Relaxed structures from a DFT study of B on Te's site in Te (P3121)

They can include metastable forms and reference structures, such as a clean host or a free molecule. Learned potentials proposed many of the starting structures, and made any amorphous part.

A periodic cell (BTe53, charge -1), relaxed in HSE06:
54
Lattice="-13.4167 0 0 -6.7084 -11.6192 0 -6.7084 3.8731 11.8911" pbc="T T T"
Te -13.999 -8.79 0.022
Te -9.485 -8.691 0.037
Te -11.739 -4.855 -0.001
Te -7.343 -4.878 0.028
Te -5.035 -1.033 0.032
Te -9.484 -1.024 0.054
Te -13.812 -0.783 0.098
Te -18.788 -9.142 0.305
B -19.694 -10.942 1.425
Te -16.93 -7.905 2.049
Te -12.283 -7.724 1.988
Te -7.818 -7.543 2.002
Te -14.58 -3.946 1.954
Te -5.575 -3.871 1.995
Te -10.045 -3.808 2.009
Te -7.727 0.007 2.014
Te -3.29 0.004 1.986
Te -13.367 0.924 3.49
Te -14.034 -6.755 3.925
Te -16.213 -2.9 3.945
Te -11.77 -2.803 3.949
Te -4.988 1.001 3.946
Te -18.484 -6.735 4.003
Te -9.552 -6.613 3.95
Te -7.265 -2.84 3.964
Te -9.436 0.976 3.969
Te -13.982 -8.795 5.935
Te -22.891 -8.727 5.917
Te -11.809 -4.842 5.927
Te -18.467 -8.777 5.984
Te -20.71 -4.879 5.972
Te -16.203 -4.877 5.987
Te -9.491 -1.06 5.973
Te -18.427 -1.018 5.962
Te -14.007 -1.025 5.951
Te -21.232 -7.701 7.933
Te -12.22 -7.717 7.877
Te -18.965 -3.859 7.947
Te -10.103 -3.854 7.937
Te -12.367 -0.097 7.935
Te -16.658 0.028 7.906
Te -16.74 -7.765 7.96
Te -14.415 -3.803 7.958
Te -7.792 -0.021 7.962
Te -13.961 -6.686 9.807
Te -11.832 -2.868 9.844
Te -22.934 -6.748 9.931
Te -18.424 -6.728 9.924
Te -20.692 -2.877 9.905
Te -16.187 -2.818 9.891
Te -9.522 0.94 9.913
Te -18.379 1.05 9.885
Te -14.014 1.06 9.896
Te -9.63 -1.128 11.867

A periodic cell (BTe53, charge -2, net moment 1 μB), relaxed in HSE06:
54
Lattice="-13.4167 0 0 -6.7084 -11.6192 0 -6.7084 3.8731 11.8911" pbc="T T T"
Te -13.99 -8.775 0.015
Te -11.735 -4.819 0.004
Te -7.3 -4.846 0.023
Te -9.47 -8.715 0.072
Te -9.48 -0.999 0.054
Te -4.973 -1.031 0.057
Te -13.824 -0.778 0.13
Te -18.719 -9.207 0.287
B -19.66 -10.899 1.407
Te -16.926 -7.891 2.029
Te -12.277 -7.715 1.983
Te -7.78 -7.547 2.004
Te -14.624 -3.945 1.951
Te -5.541 -3.864 2.005
Te -10.066 -3.773 2.025
Te -7.718 0.019 2.006
Te -3.164 -0.01 2.013
Te -13.504 0.867 3.44
Te -14.036 -6.738 3.911
Te -9.449 0.984 3.948
Te -4.917 0.99 3.947
Te -18.493 -6.762 3.993
Te -9.521 -6.635 3.951
Te -16.205 -2.92 3.982
Te -11.811 -2.764 3.961
Te -7.242 -2.837 3.964
Te -18.577 -8.906 5.939
Te -13.993 -8.786 5.913
Te -22.885 -8.738 5.926
Te -11.807 -4.818 5.923
Te -16.225 -4.962 6.019
Te -20.686 -4.88 5.974
Te -18.387 -1.004 5.974
Te -9.5 -1.049 5.96
Te -14.074 -1.098 6.075
Te -16.81 -7.824 7.905
Te -21.223 -7.689 7.926
Te -12.27 -7.7 7.873
Te -10.108 -3.824 7.93
Te -16.623 0.026 7.934
Te -12.352 0.04 7.894
Te -18.953 -3.859 7.955
Te -14.441 -3.915 8.003
Te -7.808 0.001 7.95
Te -14.031 -6.688 9.787
Te -11.811 -2.793 9.829
Te -18.406 -6.766 9.919
Te -22.932 -6.727 9.917
Te -20.69 -2.862 9.9
Te -16.179 -2.857 9.913
Te -9.532 0.977 9.902
Te -18.389 1.086 9.896
Te -13.987 1.096 9.889
Te -9.682 -1.137 11.834

A periodic cell (BTe53, charge -3), relaxed in HSE06:
54
Lattice="-13.4167 0 0 -6.7084 -11.6192 0 -6.7084 3.8731 11.8911" pbc="T T T"
Te -13.952 -8.702 0.009
Te -9.431 -8.678 0.03
Te -7.294 -4.957 0.051
Te -4.988 -1.007 0.054
Te -13.699 -0.911 0.076
Te -18.744 -10.263 0.961
Te -14.667 -4.065 1.847
Te -10.004 -3.627 1.854
Te -7.841 0.023 1.913
Te -16.973 -7.929 1.988
Te -12.209 -7.64 1.973
Te -5.544 -3.907 2.001
Te -3.208 0.025 1.975
Te -7.819 -7.592 2.093
B -11.63 0.224 2.889
Te -11.822 -1.992 3.211
Te -13.91 -6.585 3.903
Te -16.134 -2.969 3.914
Te -7.227 -2.83 3.948
Te -9.677 0.999 3.856
Te -4.939 1.054 3.912
Te -18.491 -6.809 4.012
Te -9.627 -6.441 4.008
Te -13.501 0.908 3.957
Te -11.799 -4.801 5.846
Te -13.969 -8.694 5.905
Te -9.484 -8.591 5.906
Te -9.703 -1.224 5.929
Te -18.362 -0.956 5.925
Te -16.107 -4.904 5.973
Te -20.673 -4.833 5.979
Te -13.896 -0.964 6.008
Te -18.465 -8.829 6.066
Te -7.969 -0.113 7.839
Te -12.267 -7.798 7.895
Te -21.237 -7.623 7.942
Te -14.215 -3.908 7.931
Te -10.114 -3.854 7.887
Te -18.869 -3.83 7.932
Te -16.648 0.09 7.886
Te -16.677 -7.759 7.996
Te -12.192 0.022 8.009
Te -18.45 1.132 9.794
Te -13.992 -6.833 9.852
Te -18.39 -6.734 9.926
Te -22.966 -6.569 9.851
Te -16.044 -2.868 9.851
Te -20.631 -2.844 9.867
Te -9.542 0.761 9.937
Te -13.916 1.017 9.946
Te -11.758 -3.209 10.02
Te -9.832 -1.461 11.782
Te -18.366 -0.895 11.814
Te -16.132 2.887 11.778

A periodic cell (BTe53, charge -1), relaxed in DD-RSH-CAM:
54
Lattice="-13.4167 0 0 -6.7084 -11.6192 0 -6.7084 3.8731 11.8911" pbc="T T T"
Te -14.014 -8.813 0.022
Te -9.511 -8.714 0.04
Te -7.352 -4.909 0.032
Te -5.053 -1.055 0.032
Te -9.496 -1.048 0.049
Te -13.829 -0.795 0.11
Te -18.775 -9.151 0.286
B -19.688 -10.935 1.418
Te -16.893 -7.886 2.049
Te -12.264 -7.72 1.988
Te -7.798 -7.55 1.997
Te -14.553 -3.939 1.965
Te -5.553 -3.869 1.994
Te -10.025 -3.805 2.01
Te -7.708 0.009 2.017
Te -3.272 0.001 1.987
Te -13.395 0.916 3.492
Te -14.037 -6.731 3.926
Te -9.554 -6.595 3.943
Te -16.221 -2.88 3.947
Te -4.996 1.018 3.947
Te -18.493 -6.711 3.992
Te -11.774 -2.794 3.954
Te -7.273 -2.82 3.962
Te -9.44 0.999 3.968
Te -14.001 -8.818 5.93
Te -22.909 -8.746 5.922
Te -11.816 -4.875 5.934
Te -18.474 -8.79 5.976
Te -20.727 -4.9 5.97
Te -16.223 -4.9 5.986
Te -14.019 -1.054 5.967
Te -9.502 -1.081 5.971
Te -18.44 -1.04 5.964
Te -21.206 -7.703 7.927
Te -12.199 -7.716 7.874
Te -18.945 -3.856 7.947
Te -10.074 -3.854 7.945
Te -12.345 -0.072 7.933
Te -16.636 0.027 7.908
Te -16.72 -7.764 7.961
Te -14.402 -3.81 7.966
Te -7.775 -0.014 7.961
Te -13.97 -6.666 9.802
Te -11.832 -2.843 9.846
Te -22.927 -6.736 9.927
Te -18.43 -6.709 9.922
Te -20.701 -2.857 9.903
Te -16.203 -2.799 9.895
Te -9.534 0.961 9.91
Te -18.392 1.069 9.882
Te -14.026 1.081 9.902
Te -9.639 -1.14 11.867
Te -18.463 -1.004 11.888

A periodic cell (BTe53, charge -2, net moment 1 μB), relaxed in DD-RSH-CAM:
54
Lattice="-13.4167 0 0 -6.7084 -11.6192 0 -6.7084 3.8731 11.8911" pbc="T T T"
Te -14.005 -8.805 0.018
Te -11.752 -4.851 0.007
Te -7.312 -4.877 0.027
Te -9.489 -1.03 0.047
Te -9.492 -8.736 0.067
Te -4.992 -1.053 0.053
Te -13.835 -0.8 0.154
Te -18.717 -9.211 0.267
B -19.661 -10.9 1.41
Te -16.893 -7.87 2.028
Te -12.258 -7.713 1.984
Te -7.761 -7.551 2.003
Te -14.593 -3.936 1.962
Te -5.519 -3.855 2.002
Te -10.039 -3.775 2.023
Te -7.694 0.022 2.007
Te -3.151 -0.009 2.013
Te -13.518 0.872 3.456
Te -14.04 -6.712 3.912
Te -9.524 -6.615 3.945
Te -9.448 1.008 3.948
Te -4.933 1.013 3.945
Te -18.5 -6.733 3.988
Te -16.217 -2.898 3.979
Te -11.803 -2.76 3.962
Te -7.248 -2.812 3.957
Te -18.575 -8.928 5.943
Te -22.906 -8.765 5.93
Te -14.013 -8.81 5.91
Te -11.817 -4.856 5.934
Te -16.255 -4.989 6.017
Te -20.703 -4.905 5.974
Te -9.508 -1.069 5.959
Te -18.407 -1.031 5.974
Te -14.079 -1.13 6.066
Te -16.775 -7.811 7.911
Te -21.194 -7.695 7.916
Te -12.249 -7.697 7.871
Te -10.082 -3.826 7.946
Te -16.611 0.03 7.933
Te -12.33 0.035 7.896
Te -18.934 -3.855 7.953
Te -14.429 -3.895 8.003
Te -7.79 0.01 7.95
Te -14.037 -6.654 9.775
Te -11.822 -2.774 9.84
Te -22.922 -6.718 9.912
Te -18.41 -6.742 9.915
Te -20.699 -2.843 9.9
Te -16.199 -2.824 9.916
Te -9.551 1.001 9.891
Te -18.405 1.104 9.897
Te -14.006 1.112 9.888
Te -9.688 -1.149 11.839

A periodic cell (BTe53, charge -3), relaxed in DD-RSH-CAM:
54
Lattice="-13.4167 0 0 -6.7084 -11.6192 0 -6.7084 3.8731 11.8911" pbc="T T T"
Te -13.962 -8.71 0
Te -9.452 -8.715 0.032
Te -5.021 -1.028 0.041
Te -7.301 -4.995 0.077
Te -13.746 -0.902 0.064
Te -18.739 -10.298 0.955
Te -9.958 -3.659 1.849
Te -14.627 -4.011 1.856
Te -7.792 0.016 1.903
Te -16.946 -7.909 1.977
Te -12.177 -7.63 1.979
Te -5.523 -3.9 2.008
Te -3.217 0.041 1.961
Te -7.767 -7.596 2.096
B -11.631 0.202 2.904
Te -11.768 -2.034 3.285
Te -13.882 -6.539 3.907
Te -16.16 -2.922 3.906
Te -7.247 -2.809 3.944
Te -9.65 1.013 3.861
Te -4.96 1.078 3.913
Te -18.512 -6.793 3.988
Te -9.623 -6.437 4.001
Te -13.498 0.899 3.961
Te -11.834 -4.885 5.818
Te -13.975 -8.712 5.925
Te -9.503 -8.629 5.917
Te -16.173 -4.937 5.949
Te -9.677 -1.224 5.929
Te -18.375 -0.983 5.929
Te -20.7 -4.863 5.972
Te -13.888 -1.006 6.015
Te -18.486 -8.868 6.078
Te -12.249 -7.795 7.91
Te -21.199 -7.621 7.924
Te -14.258 -3.924 7.931
Te -10.111 -3.873 7.877
Te -18.856 -3.832 7.928
Te -7.922 -0.112 7.866
Te -16.631 0.086 7.894
Te -16.672 -7.731 7.984
Te -12.169 0.042 8.021
Te -14.014 -6.769 9.832
Te -22.959 -6.567 9.828
Te -18.45 1.151 9.808
Te -18.42 -6.687 9.915
Te -16.078 -2.858 9.863
Te -20.639 -2.815 9.863
Te -9.55 0.813 9.922
Te -11.765 -3.146 9.988
Te -13.934 1.049 9.958
Te -9.825 -1.444 11.788
Te -18.391 -0.937 11.824
Te -16.132 2.863 11.782

A periodic cell (BTe53, charge -3), relaxed in r2SCAN+rVV10 with forces of up to 0.22 eV/Å left:
54
Lattice="-13.4167 0 0 -6.7084 -11.6192 0 -6.7084 3.8731 11.8911" pbc="T T T"
Te -13.975 -8.732 0.007
Te -9.455 -8.711 0.03
Te -4.99 -1.047 0.045
Te -7.32 -4.992 0.07
Te -13.732 -0.934 0.079
Te -18.75 -10.261 0.951
Te -14.621 -4.038 1.847
Te -9.971 -3.661 1.867
Te -7.79 0.016 1.898
Te -16.947 -7.902 1.966
Te -12.176 -7.642 1.974
Te -5.513 -3.896 2.006
Te -3.175 0.03 1.974
Te -7.782 -7.592 2.094
B -11.609 0.235 2.893
Te -11.83 -1.975 3.208
Te -13.919 -6.553 3.899
Te -16.144 -2.93 3.915
Te -9.68 1.038 3.856
Te -4.951 1.085 3.908
Te -18.51 -6.779 4.003
Te -9.634 -6.415 4.005
Te -7.237 -2.791 3.951
Te -13.535 0.91 3.957
Te -11.82 -4.786 5.79
Te -13.976 -8.731 5.919
Te -9.489 -8.638 5.903
Te -9.706 -1.239 5.929
Te -18.374 -0.986 5.929
Te -20.694 -4.863 5.98
Te -16.151 -4.942 5.963
Te -13.931 -1.005 6.02
Te -18.489 -8.859 6.086
Te -7.927 -0.107 7.839
Te -12.228 -7.81 7.912
Te -21.207 -7.623 7.94
Te -14.208 -3.914 7.927
Te -10.102 -3.869 7.89
Te -18.834 -3.826 7.933
Te -16.607 0.085 7.887
Te -16.639 -7.746 7.994
Te -12.171 0.024 8.019
Te -14.007 -6.781 9.843
Te -22.98 -6.56 9.85
Te -18.464 1.144 9.788
Te -18.408 -6.7 9.914
Te -20.625 -2.809 9.872
Te -16.074 -2.839 9.853
Te -9.544 0.804 9.927
Te -11.783 -3.223 10.041
Te -13.935 1.054 9.956
Te -9.842 -1.475 11.788
Te -18.394 -0.929 11.827
Te -16.142 2.837 11.783
